Relaxed structures from a DFT study of interstitial Ru in BN (F-43m)

They can include metastable forms and reference structures, such as a clean host or a free molecule. Learned potentials proposed many of the starting structures, and made any amorphous part.

A periodic cell (B140N140Ru, charge -2), relaxed in r2SCAN with forces of up to 0.13 eV/Å left:
281
Lattice="0 -10.829 -7.2194 10.829 7.2194 0 7.2194 0 10.829" pbc="T T T"
N 0.936 -9.955 -6.352
N 2.735 -8.135 -6.344
N 9.941 -4.527 -6.333
B 1.845 -7.24 -5.458
B 10.875 -1.839 -5.464
B 3.616 -9.036 -5.414
B 5.399 -7.207 -5.396
B 7.212 -5.387 -5.39
B 9.031 -3.635 -5.449
N 1.015 -8.188 -4.589
N 9.991 -2.79 -4.601
N 2.74 -9.96 -4.517
N 4.506 -8.123 -4.501
N 2.712 -6.324 -4.519
N 6.307 -6.302 -4.495
N 4.499 -4.517 -4.511
N 8.126 -4.498 -4.505
N 6.29 -2.735 -4.53
B 10.976 -0.077 -3.699
B 1.85 -9.072 -3.623
B 3.607 -7.221 -3.605
B 7.212 -7.203 -3.597
B 1.805 -5.423 -3.61
B 5.411 -5.399 -3.595
B 9.028 -5.398 -3.599
B 10.891 -3.658 -3.616
B 3.604 -3.616 -3.603
B 7.228 -3.586 -3.601
B 5.389 -1.832 -3.613
B 9.289 -2.049 -3.541
Ru 8.806 -0.022 -3.331
N 10.274 -1.207 -2.854
N 6.25 -0.889 -2.787
N 2.716 -8.137 -2.704
N 6.312 -8.117 -2.7
N 4.509 -6.316 -2.7
N 8.118 -6.305 -2.701
N 2.705 -4.518 -2.705
N 6.321 -4.499 -2.699
N 9.943 -4.515 -2.702
N 11.825 -2.796 -2.699
N 4.496 -2.721 -2.709
N 8.194 -2.722 -2.727
N 11.748 0.885 -2.713
N 8.103 1.325 -2.267
B 7.619 -1.347 -2.185
B 3.613 -9.032 -1.799
B 5.411 -7.214 -1.798
B 9.017 -7.208 -1.805
B 3.606 -5.418 -1.795
B 7.216 -5.396 -1.799
B 10.832 -5.413 -1.801
B 12.675 -3.651 -1.802
B 1.816 -3.609 -1.801
B 5.434 -3.586 -1.768
B 9.022 -3.605 -1.78
B 10.915 -1.861 -1.774
B 3.621 -1.81 -1.81
B 5.41 0 -1.824
B 12.635 -0.01 -1.801
B 10.84 1.812 -1.79
B 7.06 1.956 -1.648
B 8.888 0.34 -1.462
N 4.513 -8.126 -0.897
N 8.118 -8.12 -0.905
N 2.705 -6.325 -0.896
N 6.314 -6.315 -0.9
N 9.918 -6.31 -0.904
N 4.495 -4.532 -0.896
N 8.116 -4.509 -0.896
N 11.733 -4.518 -0.897
N 2.716 -2.709 -0.904
N 9.93 -2.706 -0.885
N 13.551 -2.72 -0.893
N 0.918 -0.911 -0.915
N 4.516 -0.907 -0.914
N 11.754 -0.904 -0.877
N 11.751 2.719 -0.892
N 9.938 4.534 -0.88
N 6.254 -2.762 -0.841
N 8.113 -0.81 -0.801
N 6.244 0.928 -0.845
N 9.994 1.005 -0.77
N 8.086 2.843 -0.768
B 5.415 -9.029 0
B 3.608 -7.223 0.005
B 7.216 -7.216 -0.002
B 5.409 -5.412 0.006
B 9.01 -5.404 -0.001
B 12.623 -5.41 0.001
B 3.617 -3.615 0.004
B 7.18 -3.581 -0.02
B 10.819 -3.606 0.004
B 14.442 -3.617 0.003
B 1.822 -1.812 -0.006
B 5.433 -1.837 -0.021
B 9.005 -1.775 0.004
B 12.641 -1.807 0.01
B 0.018 -0.017 -0.02
B 3.624 -0.013 -0.01
B 7.171 0.017 0.047
B 10.845 0.019 0.033
B 5.376 1.812 0.033
B 12.641 1.807 0.008
B 10.842 3.623 0.014
B 9.028 5.422 0.01
B 9.019 1.892 0.083
B 7.198 3.683 0.071
N 6.319 -8.129 0.898
N 4.51 -6.326 0.907
N 8.12 -6.319 0.899
N 11.708 -6.296 0.901
N 2.709 -4.515 0.908
N 6.312 -4.53 0.918
N 9.914 -4.505 0.902
N 13.53 -4.514 0.902
N 4.498 -2.713 0.918
N 8.109 -2.695 0.902
N 11.724 -2.707 0.903
N 15.345 -2.717 0.901
N 2.723 -0.916 0.894
N 6.293 -0.899 0.927
N 9.92 -0.886 0.912
N 13.539 -0.908 0.91
N 4.499 0.898 0.919
N 8.102 0.941 0.94
N 11.746 0.913 0.927
N 6.292 2.732 0.936
N 11.747 4.513 0.905
N 9.933 2.76 0.955
N 8.114 4.562 0.951
B 7.227 -9.036 1.791
B 5.415 -7.227 1.805
B 9.027 -7.221 1.792
B 3.611 -5.416 1.805
B 7.212 -5.417 1.803
B 10.814 -5.402 1.797
B 5.411 -3.615 1.8
B 9.003 -3.6 1.795
B 12.622 -3.61 1.798
B 16.248 -3.625 1.793
B 3.619 -1.821 1.806
B 7.208 -1.802 1.801
B 10.809 -1.798 1.795
B 14.437 -1.813 1.802
B 1.833 -0.021 1.79
B 5.406 -0.01 1.816
B 9.008 0.017 1.809
B 12.631 0.004 1.808
B 7.203 1.827 1.828
B 10.831 1.822 1.821
B 9.022 3.647 1.838
B 12.644 3.607 1.808
B 10.844 5.409 1.802
N 6.327 -9.953 2.68
N 8.137 -8.138 2.683
N 6.322 -6.33 2.702
N 9.932 -6.315 2.688
N 4.513 -4.513 2.701
N 8.118 -4.512 2.7
N 11.716 -4.505 2.704
N 15.338 -4.527 2.694
N 6.316 -2.712 2.709
N 9.911 -2.704 2.701
N 13.523 -2.719 2.688
N 4.518 -0.918 2.718
N 8.112 -0.896 2.71
N 11.703 -0.902 2.685
N 15.34 -0.917 2.698
N 6.307 0.907 2.722
N 9.911 0.917 2.706
N 13.531 0.905 2.702
N 8.112 2.73 2.725
N 11.733 2.717 2.715
N 9.933 4.531 2.724
N 13.545 4.501 2.712
N 11.766 6.287 2.697
B 9.046 -9.038 3.586
B 7.239 -7.238 3.585
B 10.829 -7.217 3.599
B 5.416 -5.409 3.597
B 9.033 -5.421 3.587
B 12.615 -5.402 3.615
B 7.213 -3.616 3.608
B 10.812 -3.608 3.605
B 14.43 -3.635 3.582
B 5.42 -1.821 3.614
B 9.011 -1.805 3.604
B 12.596 -1.809 3.571
B 16.249 -1.843 3.577
B 3.628 -0.024 3.613
B 7.213 0 3.612
B 10.805 0.005 3.59
B 14.422 -0.006 3.592
B 5.41 1.805 3.618
B 9.014 1.817 3.612
B 12.632 1.81 3.606
B 10.83 3.62 3.617
B 14.446 3.601 3.61
B 12.656 5.394 3.611
N 15.334 -2.766 4.45
N 17.165 -0.964 4.445
N 13.465 -0.921 4.43
N 8.171 -6.329 4.456
N 11.72 -6.312 4.515
N 6.32 -4.517 4.506
N 9.922 -4.514 4.505
N 13.521 -4.511 4.511
N 4.523 -2.727 4.522
N 8.117 -2.711 4.511
N 11.711 -2.712 4.499
N 6.317 -0.909 4.516
N 9.912 -0.901 4.501
N 4.517 0.893 4.519
N 8.115 0.907 4.513
N 11.695 0.91 4.478
N 15.34 0.926 4.469
N 9.917 2.718 4.511
N 13.537 2.715 4.508
N 11.736 4.512 4.515
N 13.569 6.282 4.519
B 14.385 -1.887 5.304
B 16.258 -0.019 5.28
B 7.246 -5.442 5.386
B 10.82 -5.415 5.416
B 5.421 -3.633 5.435
B 9.02 -3.617 5.415
B 12.614 -3.619 5.414
B 7.218 -1.815 5.415
B 10.814 -1.809 5.403
B 5.417 -0.009 5.418
B 9.018 -0.001 5.407
B 12.578 0 5.353
B 7.215 1.807 5.415
B 10.815 1.813 5.404
B 14.441 1.805 5.417
B 12.633 3.612 5.414
B 14.453 5.393 5.419
N 15.141 -0.926 5.989
N 17.343 0.766 6.11
N 13.448 0.947 6.235
N 8.131 -4.516 6.316
N 6.321 -2.716 6.324
N 9.921 -2.71 6.312
N 8.122 -0.906 6.312
N 11.706 -0.907 6.291
N 6.318 0.898 6.317
N 9.919 0.905 6.305
N 11.712 2.722 6.308
N 13.526 4.518 6.323
N 15.348 6.305 6.322
N 15.316 2.725 6.357
B 14.202 -0.138 6.904
B 7.232 -3.612 7.228
B 9.029 -1.808 7.216
B 7.223 -0.008 7.213
B 10.826 -0.001 7.205
B 9.024 1.805 7.21
B 12.607 1.821 7.21
B 10.817 3.621 7.212
B 14.41 3.625 7.238
B 16.246 5.402 7.223
B 16.09 1.976 7.481
N 8.135 -2.703 8.123
N 6.323 -0.913 8.116
N 9.93 -0.903 8.111
N 8.127 0.895 8.109
N 11.72 0.911 8.108
N 9.925 2.708 8.11
N 13.466 2.763 8.142
N 15.333 4.518 8.136
N 17.181 2.768 8.174
B 7.231 -1.807 9.023
B 9.037 -0.007 9.011
B 10.83 1.806 9.014
B 12.593 3.645 9.03
B 14.428 5.414 9.027
B 16.238 3.653 9.083
N 9.939 0.894 9.91
N 11.715 2.719 9.929
N 13.51 4.54 9.943

A periodic cell (B64N64Ru, charge +2), relaxed in HSE06:
129
Lattice="-7.2194 0 7.2194 0 7.2194 7.2194 -7.2194 7.2194 0" pbc="T T T"
B -1.775 1.779 0.031
B -7.209 7.22 0.013
B -3.58 3.546 0.072
B -5.43 5.449 0.059
B -3.594 1.811 1.806
B -5.413 3.607 1.82
B -1.788 3.593 1.828
B -7.216 5.42 1.818
B -3.605 5.404 1.823
B -9 7.222 1.808
B -5.412 7.212 1.813
B -7.202 9.022 1.819
N -2.699 2.702 2.713
N -4.509 4.505 2.711
N -6.311 6.312 2.715
N -8.107 8.121 2.714
B -3.578 0.055 3.567
B -5.414 1.817 3.604
B -7.204 3.604 3.617
B -3.605 3.604 3.617
B -8.977 5.423 3.6
B -5.409 5.409 3.617
B -1.804 5.404 3.62
B -7.207 7.217 3.612
B -3.6 7.197 3.615
B -9.026 9.014 3.614
B -5.394 8.978 3.588
B -7.26 10.792 3.63
N -4.511 2.702 4.511
N -6.312 4.505 4.516
N -2.706 4.506 4.518
N -8.111 6.313 4.515
N -4.507 6.311 4.516
N -9.923 8.118 4.509
N -6.31 8.117 4.516
N -8.147 9.895 4.522
B -7.202 1.793 5.429
B -3.613 1.8 5.414
B -5.407 3.604 5.42
B -7.204 5.407 5.418
B -3.605 5.409 5.421
B -9.013 7.222 5.4
B -5.409 7.211 5.416
B -1.789 7.199 5.43
B -7.252 8.984 5.412
B -9.043 10.819 5.428
B -8.934 3.536 5.482
B -0.056 5.434 5.456
B -3.569 8.952 5.464
B -10.569 5.27 5.71
B -5.746 10.841 5.652
N -6.306 2.699 6.323
N -8.096 4.492 6.338
N -4.511 4.511 6.319
N -9.896 6.334 6.348
N -6.318 6.317 6.312
N -2.7 6.313 6.322
N -11.734 8.109 6.306
N -8.136 8.106 6.314
N -4.504 8.111 6.327
N -9.937 9.919 6.322
N -6.37 9.844 6.397
N -8.155 11.731 6.352
B -7.204 3.595 7.229
B -3.613 3.61 7.223
B -5.415 5.421 7.204
B -10.848 7.227 7.234
B -7.227 7.211 7.209
B -3.594 7.224 7.212
B -12.631 9.02 7.224
B -9.039 9.019 7.217
B -5.404 8.997 7.244
B -9.031 12.637 7.234
B -8.984 5.386 7.264
B -7.273 10.836 7.275
N -8.103 2.698 8.138
N -9.909 4.492 8.144
N -6.34 4.517 8.098
N -11.73 6.318 8.138
N -8.137 6.312 8.113
N -4.503 6.355 8.081
N -13.525 8.119 8.131
N -9.937 8.114 8.115
N -6.33 8.131 8.107
N -2.691 8.116 8.13
N -11.732 9.933 8.129
N -8.137 9.923 8.132
N -4.507 9.91 8.137
N -9.923 11.734 8.121
N -6.326 11.731 8.138
N -8.111 13.535 8.128
B -5.444 3.642 8.991
B -7.257 5.408 8.996
B -3.576 5.457 8.965
B -9.039 7.211 9.023
B -5.411 7.288 8.954
B -10.841 8.999 9.005
B -7.225 9.029 9.027
B -9.009 10.841 9.014
N -11.845 11.928 9.735
N -6.441 6.402 9.839
N -8.117 4.505 9.937
N -9.922 6.305 9.93
N -11.722 8.095 9.913
N -8.131 8.12 9.921
N -4.504 8.158 9.889
N -9.868 9.883 9.875
N -6.32 9.927 9.925
N -8.113 11.726 9.93
N -9.909 13.535 9.927
N -13.511 9.942 9.95
B -5.343 5.808 10.432
B -7.256 7.247 10.832
B -8.973 8.967 10.848
B -10.54 10.472 10.955
N -11.84 13.71 11.537
N -8.123 6.316 11.737
N -9.894 8.084 11.746
N -6.338 8.14 11.724
N -11.599 9.749 11.674
N -8.094 9.898 11.746
Ru -11.78 11.745 11.673
N -9.779 11.669 11.786
N -13.719 11.621 11.889
B -5.443 7.249 12.601
N -8.105 8.11 13.548
N -13.525 13.53 13.531
N -9.903 9.896 13.566
N -11.712 11.72 13.688

A periodic cell (B64N64Ru, charge +1, net moment 1 μB), relaxed in HSE06:
129
Lattice="-7.2194 0 7.2194 0 7.2194 7.2194 -7.2194 7.2194 0" pbc="T T T"
B -1.786 1.791 0.021
B -3.595 3.576 0.049
B -5.451 5.449 0.054
B -3.603 1.82 1.8
B -5.42 3.611 1.815
B -1.796 3.604 1.826
B -7.223 5.424 1.815
B -3.611 5.409 1.817
B -9.008 7.231 1.803
B -5.414 7.219 1.807
N -2.704 2.708 2.711
N -4.516 4.511 2.709
N -6.316 6.321 2.71
N -8.111 8.13 2.709
B -3.587 0.058 3.565
B -1.81 1.801 3.612
B -7.212 3.609 3.611
B -3.61 3.61 3.611
B -8.986 5.422 3.586
B -5.415 5.416 3.612
B -1.806 5.412 3.614
B -7.212 7.227 3.61
B -3.603 7.206 3.608
B -7.248 10.805 3.641
N -4.516 2.708 4.506
N -6.317 4.511 4.509
N -2.71 4.512 4.513
N -8.118 6.318 4.507
N -4.511 6.318 4.51
N -9.929 8.125 4.502
N -6.311 8.128 4.511
N -8.148 9.904 4.52
B -7.209 1.801 5.42
B -3.618 1.802 5.408
B -5.414 3.609 5.414
B -1.825 3.606 5.423
B -7.212 5.413 5.413
B -3.61 5.417 5.415
B -0.054 5.44 5.449
B -9.03 7.221 5.401
B -5.414 7.222 5.411
B -1.794 7.209 5.422
B -7.25 8.994 5.414
B -8.953 3.557 5.473
B -3.578 8.968 5.45
B -5.737 10.906 5.729
B -10.478 5.147 5.786
N -6.31 2.704 6.317
N -8.094 4.5 6.329
N -4.516 4.517 6.313
N -6.323 6.324 6.305
N -2.706 6.321 6.315
N -11.739 8.113 6.298
N -8.142 8.109 6.309
N -4.511 8.12 6.319
N -9.941 9.924 6.315
N -8.161 11.738 6.347
N -9.892 6.339 6.352
N -6.383 9.846 6.395
B -7.214 0.011 7.225
B -5.414 1.805 7.217
B -7.21 3.606 7.221
B -3.617 3.614 7.217
B -9.009 5.398 7.245
B -5.421 5.429 7.199
B -1.816 5.423 7.228
B -10.846 7.22 7.216
B -7.235 7.215 7.206
B -3.602 7.236 7.204
B -9.044 9.018 7.21
B -5.415 9.007 7.24
B -7.276 10.834 7.27
N -8.109 2.707 8.133
N -6.343 4.524 8.092
N -11.737 6.322 8.13
N -8.136 6.316 8.113
N -4.509 6.364 8.072
N -13.53 8.128 8.126
N -9.941 8.115 8.107
N -6.336 8.135 8.103
N -2.697 8.125 8.123
N -11.735 9.938 8.121
N -8.145 9.925 8.126
N -4.514 9.913 8.137
N -9.927 11.741 8.113
N -6.342 11.738 8.146
N -8.117 13.544 8.123
N -9.92 4.502 8.152
B -5.444 3.652 8.989
B -7.261 5.416 8.992
B -3.583 5.464 8.959
B -9.041 7.213 9.015
B -5.419 7.292 8.952
B -14.425 9.034 9.036
B -10.841 9.003 8.998
B -7.231 9.032 9.022
B -9.014 10.842 9.007
N -11.843 11.932 9.724
N -6.443 6.406 9.833
N -8.117 4.511 9.938
N -9.927 6.311 9.925
N -11.725 8.103 9.908
N -8.135 8.124 9.915
N -4.51 8.166 9.882
N -9.871 9.883 9.862
N -6.326 9.931 9.92
N -13.512 9.952 9.948
N -8.115 11.732 9.917
N -9.914 13.545 9.915
B -5.348 5.807 10.437
B -7.259 7.251 10.825
B -12.607 8.999 10.811
B -8.98 8.975 10.839
B -5.421 9.04 10.817
B -10.533 10.503 10.941
N -11.85 13.724 11.52
N -8.129 6.323 11.732
N -9.898 8.089 11.738
N -6.345 8.147 11.718
N -11.588 9.77 11.666
N -8.096 9.902 11.739
N -9.77 11.656 11.722
Ru -11.768 11.78 11.676
N -13.708 11.635 11.895
B -5.442 7.249 12.589
N -8.112 8.119 13.542
N -13.536 13.545 13.528
N -9.912 9.897 13.557
N -11.811 11.682 13.698

A periodic cell (B64N64Ru), relaxed in HSE06:
129
Lattice="-7.2194 0 7.2194 0 7.2194 7.2194 -7.2194 7.2194 0" pbc="T T T"
B -0.009 0.015 0.005
B -1.808 1.806 0.016
B -5.492 5.436 0.056
B -1.802 0.025 1.797
B -1.815 3.61 1.811
B -7.231 5.42 1.816
B -3.612 5.399 1.801
B -5.413 7.213 1.799
N -2.715 2.715 2.701
N -4.517 4.507 2.701
N -6.316 6.321 2.705
N -8.114 8.136 2.705
B -3.592 0.06 3.577
B -1.82 1.812 3.601
B -7.207 3.602 3.605
B -3.616 3.61 3.6
B -8.975 5.431 3.565
B -5.41 5.411 3.601
B -1.811 5.409 3.614
B -7.208 7.23 3.604
B -3.603 7.204 3.608
B -7.25 10.808 3.646
N -4.518 2.706 4.506
N -6.311 4.511 4.505
N -2.715 4.511 4.513
N -8.107 6.323 4.497
N -4.512 6.317 4.509
N -9.925 8.133 4.5
N -6.313 8.127 4.511
N -8.155 9.905 4.518
B -7.209 1.797 5.421
B -3.619 1.801 5.406
B -5.411 3.607 5.412
B -1.83 3.605 5.424
B -7.198 5.415 5.41
B -3.612 5.417 5.415
B -9.018 7.232 5.395
B -5.409 7.228 5.416
B -1.801 7.211 5.424
B -7.264 8.984 5.42
B -8.924 3.537 5.45
B -0.063 5.436 5.458
B -3.578 8.977 5.453
B -10.249 5.082 5.762
B -5.79 10.862 5.765
N -6.306 2.701 6.319
N -8.063 4.501 6.328
N -4.515 4.516 6.316
N -6.316 6.324 6.307
N -2.712 6.321 6.318
N -9.851 6.355 6.329
N -11.737 8.11 6.302
N -8.144 8.104 6.31
N -4.513 8.122 6.323
N -9.945 9.921 6.318
N -6.429 9.803 6.401
N -8.174 11.734 6.354
B -10.59 3.936 6.902
B -7.2 3.605 7.227
B -3.617 3.613 7.22
B -5.417 5.429 7.207
B -1.823 5.425 7.231
B -10.842 7.197 7.202
B -7.227 7.216 7.217
B -3.609 7.244 7.209
B -12.632 9.021 7.22
B -9.047 9.01 7.213
B -8.975 5.424 7.267
B -5.415 9.016 7.278
B -7.293 10.824 7.285
N -8.113 2.713 8.13
N -9.89 4.544 8.148
N -6.33 4.521 8.106
N -11.742 6.308 8.114
N -8.112 6.324 8.124
N -4.511 6.358 8.083
N -13.533 8.13 8.126
N -9.942 8.103 8.106
N -6.351 8.111 8.117
N -2.71 8.134 8.119
N -11.733 9.934 8.126
N -8.157 9.913 8.136
N -9.931 11.739 8.118
N -8.13 13.55 8.125
N -4.595 9.865 8.181
N -6.378 11.735 8.165
B -5.432 3.65 9.007
B -7.249 5.413 9.008
B -3.585 5.463 8.97
B -9.038 7.208 9.021
B -5.421 7.283 8.971
B -14.43 9.039 9.034
B -10.839 8.996 8.999
B -7.231 9.02 9.032
B -3.649 9.064 8.994
B -9.018 10.837 9.011
B -5.415 10.795 9.014
N -11.808 11.906 9.764
N -8.12 4.51 9.94
N -9.931 6.309 9.924
N -6.425 6.383 9.86
N -11.727 8.101 9.907
N -8.137 8.114 9.923
N -4.512 8.15 9.902
N -9.874 9.879 9.868
N -6.342 9.923 9.936
N -8.114 11.733 9.913
N -9.914 13.553 9.914
N -13.513 9.953 9.951
B -5.329 5.783 10.484
B -7.256 7.24 10.835
B -12.609 9.003 10.818
B -8.983 8.974 10.84
B -5.426 9.032 10.818
B -10.569 10.534 10.918
N -11.84 13.727 11.556
N -8.136 6.318 11.737
N -9.902 8.089 11.736
N -6.348 8.14 11.728
N -11.595 9.778 11.674
N -8.081 9.9 11.727
N -9.741 11.67 11.679
Ru -11.756 11.796 11.762
N -13.712 11.63 11.91
B -5.446 7.247 12.601
N -8.12 8.124 13.544
N -9.882 9.895 13.516
N -13.563 13.554 13.537
N -12.025 11.619 13.71

A periodic cell (B64N64Ru, charge -1, net moment 1 μB), relaxed in HSE06:
129
Lattice="-7.2194 0 7.2194 0 7.2194 7.2194 -7.2194 7.2194 0" pbc="T T T"
B -0.166 0.173 0.171
B -5.765 5.571 0.338
B -3.618 1.839 1.787
B -3.628 5.415 1.801
B -5.434 7.244 1.829
B -1.852 0.029 1.851
N -2.706 2.733 2.705
N -4.52 4.516 2.708
N -6.339 6.326 2.726
N -8.128 8.152 2.726
B -3.547 0.041 3.534
B -1.789 1.839 3.618
B -3.606 3.626 3.608
B -5.421 5.418 3.611
B -1.797 5.42 3.629
B -7.227 7.234 3.618
N -4.506 2.723 4.5
N -6.318 4.51 4.507
N -2.706 4.52 4.517
N -8.12 6.318 4.507
N -4.511 6.316 4.509
N -6.312 8.121 4.506
N -9.899 8.152 4.497
N -8.108 9.946 4.518
B -5.255 0.165 5.179
B -7.212 1.806 5.416
B -3.586 1.828 5.404
B -5.411 3.612 5.409
B -10.666 5.324 5.364
B -7.219 5.414 5.41
B -3.608 5.42 5.419
B -9.018 7.225 5.404
B -5.411 7.222 5.411
B -1.821 7.243 5.43
B -7.21 9.032 5.411
B -9.024 10.834 5.426
B -0.233 5.606 5.706
N -6.314 2.71 6.309
N -8.114 4.505 6.307
N -4.51 4.511 6.313
N -9.909 6.298 6.299
N -6.313 6.315 6.31
N -2.72 6.327 6.331
N -11.709 8.149 6.28
N -8.117 8.118 6.308
N -4.505 8.12 6.309
N -9.922 9.926 6.311
N -6.296 9.918 6.296
N -8.194 11.706 6.372
B -9.03 1.829 7.22
B -5.423 1.803 7.206
B -7.217 3.612 7.219
B -9.019 5.408 7.218
B -5.411 5.415 7.217
B -10.864 7.187 7.19
B -7.216 7.218 7.212
B -3.614 7.233 7.226
B -9.027 9.008 7.21
B -5.409 9.032 7.209
B -10.827 10.82 7.213
B -7.22 10.827 7.221
B -1.85 5.424 7.275
N -8.124 2.732 8.129
N -9.927 4.521 8.116
N -6.309 4.509 8.112
N -8.116 6.31 8.111
N -4.509 6.319 8.115
N -9.934 8.091 8.098
N -6.313 8.119 8.11
N -2.723 8.15 8.127
N -11.724 9.908 8.099
N -8.124 9.9 8.112
N -4.518 9.944 8.107
N -9.937 11.719 8.125
N -11.78 6.337 8.171
N -13.558 8.188 8.168
N -6.409 11.678 8.244
N -8.247 13.58 8.243
B -7.218 1.842 9.046
B -9.023 3.635 9.029
B -7.217 5.413 9.02
B -9.024 7.202 9.015
B -5.407 7.228 9.013
B -10.824 8.996 9.001
B -7.218 9.009 9.017
B -12.618 10.808 9.001
B -9.02 10.808 9.014
B -5.431 10.824 9.035
B -10.81 12.63 9.007
B -7.291 12.636 9.087
N -8.112 4.526 9.931
N -9.924 6.308 9.922
N -6.308 6.305 9.906
N -11.726 8.106 9.914
N -8.113 8.096 9.918
N -4.502 8.159 9.886
N -13.526 9.91 9.901
N -9.903 9.89 9.894
N -6.318 9.923 9.918
N -11.671 11.704 9.856
N -8.141 11.717 9.942
N -9.916 13.549 9.911
B -5.37 5.36 10.704
B -10.822 7.208 10.821
B -7.2 7.198 10.848
B -12.614 8.994 10.798
B -9.007 8.997 10.816
B -5.412 9.055 10.794
B -14.403 10.827 10.819
B -10.789 10.785 10.784
B -7.219 10.819 10.826
B -9.01 12.629 10.808
N -13.345 11.538 11.529
N -11.586 13.605 11.538
N -9.913 8.103 11.722
N -6.309 8.171 11.679
N -11.661 9.816 11.656
N -8.104 9.907 11.718
N -9.849 11.695 11.658
N -8.155 6.343 11.769
B -12.529 10.682 12.532
B -10.792 8.992 12.616
B -8.995 10.797 12.619
Ru -12.765 12.82 12.926
N -11.462 11.474 13.335
N -9.877 9.885 13.531
N -8.158 8.178 13.555
N -13.976 13.58 14.003
B -10.793 10.799 14.411

A periodic cell (B64N64Ru, charge -2), relaxed in HSE06:
129
Lattice="-7.2194 0 7.2194 0 7.2194 7.2194 -7.2194 7.2194 0" pbc="T T T"
B -0.155 0.162 0.156
B -5.712 5.603 0.274
B -1.846 0.024 1.847
B -3.62 1.838 1.788
B -3.627 5.422 1.802
B -5.426 7.241 1.827
B -7.274 5.42 1.854
N -2.707 2.731 2.704
N -4.519 4.518 2.709
N -6.335 6.328 2.727
N -8.128 8.147 2.722
B -3.539 0.042 3.539
B -5.412 1.829 3.585
B -1.788 1.837 3.62
B -3.607 3.624 3.608
B -5.42 5.42 3.61
B -1.8 5.421 3.628
B -7.227 7.233 3.617
N -4.505 2.723 4.503
N -6.317 4.512 4.51
N -2.71 4.518 4.517
N -8.12 6.32 4.51
N -4.511 6.317 4.51
N -6.312 8.121 4.506
N -9.892 8.158 4.501
N -8.112 9.94 4.516
B -5.224 0.128 5.222
B -7.206 1.8 5.417
B -3.585 1.828 5.412
B -5.41 3.61 5.411
B -10.706 5.356 5.388
B -7.22 5.415 5.412
B -3.608 5.42 5.42
B -9.02 7.227 5.41
B -5.412 7.225 5.412
B -1.825 7.24 5.427
B -7.212 9.034 5.412
B -9.026 10.833 5.43
B -0.269 5.6 5.711
N -6.312 2.711 6.311
N -8.114 4.508 6.309
N -4.511 4.512 6.316
N -9.906 6.306 6.311
N -6.314 6.317 6.312
N -2.727 6.327 6.333
N -8.115 8.12 6.312
N -4.508 8.121 6.311
N -11.697 8.16 6.295
N -9.92 9.928 6.315
N -6.301 9.911 6.299
N -8.222 11.702 6.387
B -9.031 1.828 7.216
B -5.415 1.8 7.207
B -7.218 3.611 7.219
B -9.023 5.413 7.22
B -5.412 5.415 7.221
B -10.867 7.187 7.195
B -7.217 7.221 7.217
B -3.616 7.233 7.227
B -9.022 9.014 7.217
B -5.412 9.034 7.211
B -10.825 10.82 7.219
B -7.212 10.843 7.213
B -9.071 12.64 7.275
N -8.127 2.728 8.125
N -9.927 4.522 8.117
N -6.31 4.508 8.114
N -8.115 6.312 8.114
N -4.511 6.32 8.118
N -9.926 8.1 8.107
N -6.313 8.12 8.114
N -2.723 8.148 8.127
N -11.721 9.911 8.102
N -8.119 9.907 8.118
N -4.519 9.941 8.11
N -9.941 11.721 8.133
N -11.764 6.348 8.183
N -13.553 8.18 8.16
N -6.388 11.703 8.223
N -8.237 13.577 8.236
B -7.217 1.828 9.032
B -9.026 3.635 9.026
B -7.219 5.413 9.023
B -9.02 7.207 9.021
B -5.41 7.227 9.019
B -10.819 9.001 9.006
B -7.216 9.014 9.023
B -12.618 10.805 9.004
B -9.017 10.813 9.018
B -5.43 10.834 9.027
B -10.812 12.63 9.014
N -8.119 4.522 9.923
N -9.924 6.31 9.923
N -6.312 6.307 9.904
N -11.723 8.108 9.916
N -8.109 8.1 9.924
N -4.502 8.158 9.89
N -13.53 9.886 9.878
N -9.9 9.895 9.9
N -6.316 9.928 9.919
N -11.671 11.705 9.859
N -8.134 11.721 9.94
N -9.911 13.548 9.91
B -5.386 5.362 10.709
B -10.82 7.211 10.821
B -12.614 8.995 10.793
B -9.005 9.001 10.82
B -14.408 10.805 10.798
B -10.792 10.793 10.792
B -7.218 10.821 10.826
B -9.013 12.63 10.812
B -7.194 7.187 10.867
N -13.351 11.471 11.469
N -11.56 13.621 11.552
N -9.917 8.108 11.723
N -6.297 8.161 11.696
N -11.658 9.813 11.655
N -8.103 9.91 11.721
N -9.859 11.704 11.669
N -8.181 6.346 11.762
B -12.539 10.674 12.537
B -10.793 8.996 12.615
B -9.002 10.805 12.619
Ru -12.84 12.765 12.848
N -11.47 11.466 13.344
N -9.878 9.886 13.53
N -8.161 8.179 13.553
N -13.962 13.592 13.963
B -10.798 10.803 14.408
